Relaxed structures: Ta2NbV2N5

One point defect at a time was put into Ta2NbV2N5: N vacancy (site 4 of 5); V-on-Ta antisite (site 1 of 2); Nb-on-Ta antisite (site 2 of 2). The perfect cell has 40 atoms. Its lattice was held, and the atoms relaxed.

Ta2NbV2N5 (P3m1), relaxed in r2SCAN+D3(BJ)-ATM:
{"group": "P3m1", "cell": {"a": 2.868, "c": 13.892}, "sites": [["N", "1c", "2/3", "1/3", 0.2095], ["N", "1c", "2/3", "1/3", 0.396], ["N", "1c", "2/3", "1/3", 0.6042], ["N", "1c", "2/3", "1/3", 0.7914], ["N", "1c", "2/3", "1/3", 0.9991], ["Nb", "1a", 0, 0, 0.1046], ["Ta", "1a", 0, 0, 0.5], ["Ta", "1a", 0, 0, 0.8953], ["V", "1a", 0, 0, 0.3021], ["V", "1a", 0, 0, 0.6977]]}

A neutral N vacancy (site 4 of 5) in Ta2NbV2N5 (P3m1), 40-atom cell, spin-polarized, relaxed in r2SCAN (doubtful):
{"group": "P3m1", "cell": {"a": 5.749, "c": 13.914}, "sites": [["N", "1a", 0, 0, 0.0007], ["N", "1a", 0, 0, 0.2129], ["N", "1a", 0, 0, 0.6043], ["N", "1a", 0, 0, 0.7908], ["N", "3d", 0.0001, 0.5001, 0.7905], ["N", "3d", 0.0003, 0.5002, 0.2072], ["N", "3d", 0.0003, 0.5002, 0.0008], ["N", "3d", 0.0022, 0.5011, 0.3967], ["N", "3d", 0.5001, 0.0002, 0.6038], ["Nb", "1c", "2/3", "1/3", 0.8954], ["Nb", "3d", 0.1667, 0.3333, 0.8955], ["Ta", "1c", "2/3", "1/3", 0.104], ["Ta", "1c", "2/3", "1/3", 0.4994], ["Ta", "3d", 0.1663, 0.3326, 0.1048], ["Ta", "3d", 0.1671, 0.3342, 0.5006], ["V", "1c", "2/3", "1/3", 0.3023], ["V", "1c", "2/3", "1/3", 0.6984], ["V", "3d", 0.1664, 0.3327, 0.6978], ["V", "3d", 0.1715, 0.3429, 0.3009]]}

A neutral N vacancy (site 4 of 5) in Ta2NbV2N5 (P3m1), 40-atom cell, spin-polarized, relaxed in PBEsol:
{"group": "P3m1", "cell": {"a": 5.717, "c": 13.845}, "sites": [["N", "1a", 0, 0, 0.0005], ["N", "1a", 0, 0, 0.213], ["N", "1a", 0, 0, 0.6045], ["N", "1a", 0, 0, 0.7908], ["N", "3d", 0.0001, 0.5001, 0.7905], ["N", "3d", 0.0004, 0.5002, 0.0007], ["N", "3d", 0.0005, 0.5002, 0.208], ["N", "3d", 0.0012, 0.5006, 0.3959], ["N", "3d", 0.5, 0, 0.6042], ["Nb", "1c", "2/3", "1/3", 0.8953], ["Nb", "3d", 0.1667, 0.3333, 0.8953], ["Ta", "1c", "2/3", "1/3", 0.1038], ["Ta", "1c", "2/3", "1/3", 0.4996], ["Ta", "3d", 0.1663, 0.3326, 0.1046], ["Ta", "3d", 0.1669, 0.3337, 0.5008], ["V", "1c", "2/3", "1/3", 0.3023], ["V", "1c", "2/3", "1/3", 0.6986], ["V", "3d", 0.1664, 0.3328, 0.6979], ["V", "3d", 0.1706, 0.3412, 0.3008]]}

A neutral N vacancy (site 4 of 5) in Ta2NbV2N5 (P3m1), 40-atom cell, spin-polarized, relaxed in r2SCAN+D3(BJ)-ATM:
{"group": "P3m1", "cell": {"a": 5.737, "c": 13.892}, "sites": [["N", "1a", 0, 0, 0.0007], ["N", "1a", 0, 0, 0.2129], ["N", "1a", 0, 0, 0.6044], ["N", "1a", 0, 0, 0.7907], ["N", "3d", 0.0001, 0.5001, 0.7904], ["N", "3d", 0.0002, 0.5001, 0.2074], ["N", "3d", 0.0004, 0.5002, 0.0008], ["N", "3d", 0.002, 0.501, 0.3966], ["N", "3d", 0.5001, 0.0002, 0.6039], ["Nb", "1c", "2/3", "1/3", 0.8954], ["Nb", "3d", 0.1667, 0.3333, 0.8955], ["Ta", "1c", "2/3", "1/3", 0.104], ["Ta", "1c", "2/3", "1/3", 0.4995], ["Ta", "3d", 0.1663, 0.3326, 0.1048], ["Ta", "3d", 0.167, 0.3341, 0.5005], ["V", "1c", "2/3", "1/3", 0.3023], ["V", "1c", "2/3", "1/3", 0.6984], ["V", "3d", 0.1664, 0.3327, 0.6978], ["V", "3d", 0.1713, 0.3426, 0.301]]}

A neutral V-on-Ta antisite (site 1 of 2) in Ta2NbV2N5 (P3m1), 40-atom cell, relaxed in r2SCAN:
{"group": "P3m1", "cell": {"a": 5.749, "c": 13.914}, "sites": [["N", "1a", 0, 0, 0.0009], ["N", "1a", 0, 0, 0.209], ["N", "1a", 0, 0, 0.3969], ["N", "1a", 0, 0, 0.603], ["N", "1a", 0, 0, 0.7901], ["N", "3d", 0.5001, 0.0002, 0.0009], ["N", "3d", 0.5002, 0.0004, 0.2096], ["N", "3d", 0.5003, 0.0005, 0.7894], ["N", "3d", 0.5012, 0.0024, 0.3982], ["N", "3d", 0.5012, 0.0025, 0.6016], ["Nb", "1c", "2/3", "1/3", 0.8948], ["Nb", "3d", 0.1667, 0.3334, 0.895], ["Ta", "1c", "2/3", "1/3", 0.1053], ["Ta", "3d", 0.1667, 0.3334, 0.1051], ["Ta", "3d", 0.1677, 0.3353, 0.5], ["V", "1c", "2/3", "1/3", 0.3054], ["V", "1c", "2/3", "1/3", 0.5], ["V", "1c", "2/3", "1/3", 0.6946], ["V", "3d", 0.1666, 0.3332, 0.6968], ["V", "3d", 0.1666, 0.3332, 0.3033]]}

A neutral V-on-Ta antisite (site 1 of 2) in Ta2NbV2N5 (P3m1), 40-atom cell, relaxed in PBEsol:
{"group": "P3m1", "cell": {"a": 5.717, "c": 13.845}, "sites": [["N", "1a", 0, 0, 0.0006], ["N", "1a", 0, 0, 0.2093], ["N", "1a", 0, 0, 0.3965], ["N", "1a", 0, 0, 0.6035], ["N", "1a", 0, 0, 0.79], ["N", "3d", 0.5001, 0.0002, 0.0006], ["N", "3d", 0.5002, 0.0005, 0.2099], ["N", "3d", 0.5003, 0.0006, 0.7894], ["N", "3d", 0.5017, 0.0034, 0.3981], ["N", "3d", 0.5018, 0.0035, 0.6018], ["Nb", "1c", "2/3", "1/3", 0.8947], ["Nb", "3d", 0.1667, 0.3334, 0.8949], ["Ta", "1c", "2/3", "1/3", 0.1053], ["Ta", "3d", 0.1667, 0.3334, 0.105], ["Ta", "3d", 0.1675, 0.335, 0.5], ["V", "1c", "2/3", "1/3", 0.3053], ["V", "1c", "2/3", "1/3", 0.5], ["V", "1c", "2/3", "1/3", 0.6949], ["V", "3d", 0.1665, 0.333, 0.6969], ["V", "3d", 0.1665, 0.3331, 0.3033]]}

A neutral V-on-Ta antisite (site 1 of 2) in Ta2NbV2N5 (P3m1), 40-atom cell, relaxed in r2SCAN+D3(BJ)-ATM:
{"group": "P3m1", "cell": {"a": 5.737, "c": 13.892}, "sites": [["N", "1a", 0, 0, 0.0009], ["N", "1a", 0, 0, 0.2091], ["N", "1a", 0, 0, 0.3968], ["N", "1a", 0, 0, 0.6031], ["N", "1a", 0, 0, 0.79], ["N", "3d", 0.5001, 0.0002, 0.0009], ["N", "3d", 0.5002, 0.0004, 0.2097], ["N", "3d", 0.5003, 0.0006, 0.7894], ["N", "3d", 0.5013, 0.0026, 0.3982], ["N", "3d", 0.5013, 0.0026, 0.6017], ["Nb", "1c", "2/3", "1/3", 0.8947], ["Nb", "3d", 0.1667, 0.3334, 0.8949], ["Ta", "1c", "2/3", "1/3", 0.1053], ["Ta", "3d", 0.1667, 0.3334, 0.1051], ["Ta", "3d", 0.1676, 0.3353, 0.5], ["V", "1c", "2/3", "1/3", 0.3054], ["V", "1c", "2/3", "1/3", 0.5], ["V", "1c", "2/3", "1/3", 0.6946], ["V", "3d", 0.1666, 0.3332, 0.6968], ["V", "3d", 0.1666, 0.3332, 0.3033]]}

A neutral Nb-on-Ta antisite (site 2 of 2) in Ta2NbV2N5 (P3m1), 40-atom cell, relaxed in r2SCAN:
{"group": "P3m1", "cell": {"a": 5.749, "c": 13.914}, "sites": [["N", "1a", 0, 0, 0.001], ["N", "1a", 0, 0, 0.2083], ["N", "1a", 0, 0, 0.3959], ["N", "1a", 0, 0, 0.6039], ["N", "1a", 0, 0, 0.7905], ["N", "3d", 0.0021, 0.501, 0.0006], ["N", "3d", 0.0023, 0.5011, 0.2088], ["N", "3d", 0.5, 0, 0.3959], ["N", "3d", 0.5, 0.0001, 0.604], ["N", "3d", 0.5, 0.0001, 0.7906], ["Nb", "1c", "2/3", "1/3", 0.1047], ["Nb", "1c", "2/3", "1/3", 0.8957], ["Nb", "3d", 0.1667, 0.3334, 0.8953], ["Ta", "1c", "2/3", "1/3", 0.5], ["Ta", "3d", 0.1667, 0.3333, 0.5], ["Ta", "3d", 0.1671, 0.3341, 0.1046], ["V", "1c", "2/3", "1/3", 0.302], ["V", "1c", "2/3", "1/3", 0.6979], ["V", "3d", 0.1667, 0.3333, 0.6978], ["V", "3d", 0.1668, 0.3336, 0.3023]]}

A neutral Nb-on-Ta antisite (site 2 of 2) in Ta2NbV2N5 (P3m1), 40-atom cell, relaxed in PBEsol:
{"group": "P3m1", "cell": {"a": 5.717, "c": 13.845}, "sites": [["N", "1a", 0, 0, 0.0007], ["N", "1a", 0, 0, 0.2086], ["N", "1a", 0, 0, 0.3956], ["N", "1a", 0, 0, 0.6044], ["N", "1a", 0, 0, 0.7905], ["N", "3d", 0.0017, 0.5009, 0.0004], ["N", "3d", 0.0019, 0.5009, 0.209], ["N", "3d", 0.5, 0.0001, 0.6044], ["N", "3d", 0.5, 0.0001, 0.3956], ["N", "3d", 0.5, 0.0001, 0.7906], ["Nb", "1c", "2/3", "1/3", 0.1046], ["Nb", "1c", "2/3", "1/3", 0.8957], ["Nb", "3d", 0.1667, 0.3333, 0.8953], ["Ta", "1c", "2/3", "1/3", 0.5], ["Ta", "3d", 0.1667, 0.3333, 0.5], ["Ta", "3d", 0.167, 0.334, 0.1045], ["V", "1c", "2/3", "1/3", 0.3019], ["V", "1c", "2/3", "1/3", 0.6981], ["V", "3d", 0.1667, 0.3333, 0.698], ["V", "3d", 0.1667, 0.3335, 0.3022]]}

A neutral Nb-on-Ta antisite (site 2 of 2) in Ta2NbV2N5 (P3m1), 40-atom cell, relaxed in r2SCAN+D3(BJ)-ATM:
{"group": "P3m1", "cell": {"a": 5.737, "c": 13.892}, "sites": [["N", "1a", 0, 0, 0.001], ["N", "1a", 0, 0, 0.2084], ["N", "1a", 0, 0, 0.3959], ["N", "1a", 0, 0, 0.604], ["N", "1a", 0, 0, 0.7904], ["N", "3d", 0.0021, 0.501, 0.0006], ["N", "3d", 0.0023, 0.5011, 0.2089], ["N", "3d", 0.5, 0, 0.3959], ["N", "3d", 0.5, 0.0001, 0.604], ["N", "3d", 0.5, 0.0001, 0.7906], ["Nb", "1c", "2/3", "1/3", 0.1047], ["Nb", "1c", "2/3", "1/3", 0.8957], ["Nb", "3d", 0.1667, 0.3334, 0.8953], ["Ta", "1c", "2/3", "1/3", 0.5], ["Ta", "3d", 0.1667, 0.3333, 0.5], ["Ta", "3d", 0.167, 0.3341, 0.1046], ["V", "1c", "2/3", "1/3", 0.302], ["V", "1c", "2/3", "1/3", 0.6979], ["V", "3d", 0.1667, 0.3333, 0.6978], ["V", "3d", 0.1668, 0.3336, 0.3023]]}
